Crystal record: Na2CoFeF6 (C2/m)

This crystal was modelled from Na2CrFeF6 (C2/m; itself made from NaFeF3 by substitution) by replacing Cr by Co.

Method
Structure relaxed by PBE in a DFT program. Relaxed separately: the machine-learned potential CHGNet 0.3.0.

Computing times, on virtual CPUs of a shared Intel Xeon (Granite Rapids) server
Method | k-points | One run
PBE | 10×10×4 | 1.8 min on 4 CPUs
r2SCAN | 10×10×4 | 3.3 min on 2 CPUs
HSE03 | 6×6×2 | 2.9 min on 6 CPUs
CHGNet 0.3.0 | n/a | under 1 s on 1 CPU
One run is the wall time to compute the 10-atom cell from scratch, at fixed geometry with those k-points, plus any analysis of its bands, orbitals and charges, which differs between methods.

PBE often misses the gap of magnetic compounds like this one. The spins were started parallel, and another order may lie lower.

Structure
data_Na2CoFeF6
_symmetry_space_group_name_H-M 'C2/m'
_symmetry_Int_Tables_number 12
_cell_length_a 10.354
_cell_length_b 3.101
_cell_length_c 7.544
_cell_angle_alpha 90
_cell_angle_beta 90.43
_cell_angle_gamma 90
loop_
_atom_site_label
_atom_site_fract_x
_atom_site_fract_y
_atom_site_fract_z
F1 0.0785 0 0.7582
F2 0.3706 0 0.5547
F3 0.6303 0 0.0643
Na1 0.2528 0 0.2581
Co1 0 0 0.5
Fe1 0 0 0

Na has 8 F at 2.34 to 2.72 Å; Fe has 6 F at 2.00 to 2.11 Å; Co has 6 F at 2.09 to 2.10 Å.

Stability
At 0 K, PBE finds no imaginary vibration at the zone centre.

Properties
Property | Method and value
Formation energy (eV/atom) | PBE gives −2.183
Spin moment per atom (μB) | PBE gives 0.70
Volume per atom (Å³) | PBE gives 12.11, CHGNet 0.3.0 gives 12.23
Bulk modulus (GPa) | PBE gives 57, CHGNet 0.3.0 gives 41
Shear modulus (GPa) | PBE gives 22, CHGNet 0.3.0 gives 9
Debye temperature from elasticity (K) | PBE gives 351, CHGNet 0.3.0 gives 224
Highest TO phonon at Γ (cm⁻¹) | PBE gives 399, CHGNet 0.3.0 gives 397

It has no band gap in PBE.